Computed properties of WTaNbMo3 (Cmm2)

WTaNbMo3 was derived from TiTaNbMo3 (Cmm2; itself made from TiMo by substitution) by replacing Ti by W.

We optimised the atoms and lattice with plane-wave LDA in VASP, keeping the symmetry. For comparison we relaxed it with the machine-learned potential PET-OMat-S and r2SCAN (VASP).

Computing times, on virtual CPUs of a shared server
Method | k-points | One run
LDA (VASP) | 15×15×3 | 4.1 min on 1 CPU
r2SCAN (VASP) | 15×15×3 | 2.6 min on 4 CPUs
PET-OMat-S | n/a | under 1 s on 1 CPU
One run is the wall time to compute the 6-atom cell from scratch, at fixed geometry with those k-points, plus any analysis of its bands, orbitals and charges, which differs between methods.

The density of states is a broadened average over interpolated bands, and can be 20% or more from the value at the Fermi level itself.

Orthorhombic, Cmm2 (No. 35), with a = 3.160 Å, b = 4.499 Å, c = 13.342 Å
W 2b (0, 1/2, 0.1667)
Nb 2b (0, 1/2, 0.8348)
Mo 2a (0, 0, 0.0041), 2a (0, 0, 0.3295), 2a (0, 0, 0.6664)
Ta 2b (0, 1/2, 0.4985)

Formation energy (eV/atom): LDA gives −0.079, PET-OMat-S gives −0.063, r2SCAN gives −0.074
Volume per atom (Å³): LDA gives 15.80, PET-OMat-S gives 16.59, r2SCAN gives 16.41
Bulk modulus (GPa): PET-OMat-S gives 234
Density of states at E_F (states/eV per atom): LDA gives 0.51, r2SCAN gives 0.49

It has no band gap in LDA.

At 0 K, PET-OMat-S finds no imaginary vibration in a supercell of 24 atoms.